Relaxed structures: ZnIn2SnO6

In ZnIn2SnO6, every In atom was replaced by Al, Sc or Ga. Each began in the structure of ZnIn2SnO6, and the atoms and the lattice relaxed within its symmetry.

ZnIn2SnO6 (R3), relaxed in HSE06 (VASP):
{"group": "R3", "cell": {"a": 5.398, "c": 14.375}, "sites": [["In", "3a", 0, 0, 0.2756], ["In", "3a", 0, 0, 0.7796], ["O", "9b", 0.0372, 0.3515, 0.5513], ["O", "9b", 0.0447, 0.6762, 0.0543], ["Sn", "3a", 0, 0, 0.4864], ["Zn", "3a", 0, 0, 0.9993]]}

ZnIn2SnO6 (R3), relaxed in PBEsol (VASP):
{"group": "R3", "cell": {"a": 5.41, "c": 14.313}, "sites": [["In", "3a", 0, 0, 0.2219], ["In", "3a", 0, 0, 0.7251], ["O", "9b", 0.0124, 0.7119, 0.6127], ["O", "9b", 0.0194, 0.3114, 0.1142], ["Sn", "3a", 0, 0, 0.5129], ["Zn", "3a", 0, 0, 0.0017]]}

ZnAl2SnO6 (R3), relaxed in PBEsol (VASP):
{"group": "R3", "cell": {"a": 5.036, "c": 13.374}, "sites": [["Al", "3a", 0, 0, 0.2848], ["Al", "3a", 0, 0, 0.7852], ["O", "9b", 0.0126, 0.3836, 0.5471], ["O", "9b", 0.0153, 0.6255, 0.0483], ["Sn", "3a", 0, 0, 0.4951], ["Zn", "3a", 0, 0, 0.0065]]}

ZnSc2SnO6 (R3), relaxed in HSE06 (VASP):
{"group": "R3", "cell": {"a": 5.312, "c": 14.306}, "sites": [["O", "9b", 0.0038, 0.7066, 0.3862], ["O", "9b", 0.0282, 0.3553, 0.5495], ["Sc", "3a", 0, 0, 0.2792], ["Sc", "3a", 0, 0, 0.7827], ["Sn", "3a", 0, 0, 0.4871], ["Zn", "3a", 0, 0, 0.0015]]}

ZnSc2SnO6 (R3), relaxed in r2SCAN (VASP):
{"group": "R3", "cell": {"a": 5.319, "c": 14.299}, "sites": [["O", "9b", 0.0017, 0.7045, 0.3862], ["O", "9b", 0.03, 0.3568, 0.5503], ["Sc", "3a", 0, 0, 0.279], ["Sc", "3a", 0, 0, 0.7819], ["Sn", "3a", 0, 0, 0.4873], ["Zn", "3a", 0, 0, 0.9999]]}

ZnGa2SnO6 (R3), relaxed in PBEsol (VASP):
{"group": "R3", "cell": {"a": 5.151, "c": 13.736}, "sites": [["Ga", "3a", 0, 0, 0.2186], ["Ga", "3a", 0, 0, 0.7198], ["O", "9b", 0.0396, 0.3545, 0.7832], ["O", "9b", 0.0462, 0.6895, 0.2822], ["Sn", "3a", 0, 0, 0.5088], ["Zn", "3a", 0, 0, 0.999]]}

ZnGa2SnO6 (R3), relaxed in r2SCAN (VASP):
{"group": "R3", "cell": {"a": 5.145, "c": 13.749}, "sites": [["Ga", "3a", 0, 0, 0.2807], ["Ga", "3a", 0, 0, 0.7823], ["O", "9b", 0.0182, 0.3135, 0.8831], ["O", "9b", 0.0232, 0.6431, 0.0512], ["Sn", "3a", 0, 0, 0.4908], ["Zn", "3a", 0, 0, 0.001]]}

ZnSc2SnO6 (R3), held on the lattice of ZnIn2SnO6, relaxed in HSE06 (VASP):
{"group": "R3", "cell": {"a": 5.398, "c": 14.374}, "sites": [["O", "9b", 0.0052, 0.7084, 0.3859], ["O", "9b", 0.0245, 0.3526, 0.5476], ["Sc", "3a", 0, 0, 0.2783], ["Sc", "3a", 0, 0, 0.7844], ["Sn", "3a", 0, 0, 0.4865], ["Zn", "3a", 0, 0, 0.0079]]}

ZnSc2SnO6 (R3), held on the lattice of ZnIn2SnO6, relaxed in PBEsol (VASP):
{"group": "R3", "cell": {"a": 5.41, "c": 14.313}, "sites": [["O", "9b", 0.0034, 0.3098, 0.1178], ["O", "9b", 0.0405, 0.6718, 0.2811], ["Sc", "3a", 0, 0, 0.2169], ["Sc", "3a", 0, 0, 0.7218], ["Sn", "3a", 0, 0, 0.5124], ["Zn", "3a", 0, 0, 0.9946]]}

ZnSc2SnO6 (R3), held on the lattice of ZnIn2SnO6, relaxed in r2SCAN (VASP):
{"group": "R3", "cell": {"a": 5.41, "c": 14.347}, "sites": [["O", "9b", 0.0059, 0.3121, 0.1178], ["O", "9b", 0.0397, 0.6699, 0.2807], ["Sc", "3a", 0, 0, 0.2169], ["Sc", "3a", 0, 0, 0.7218], ["Sn", "3a", 0, 0, 0.5129], ["Zn", "3a", 0, 0, 0.9954]]}
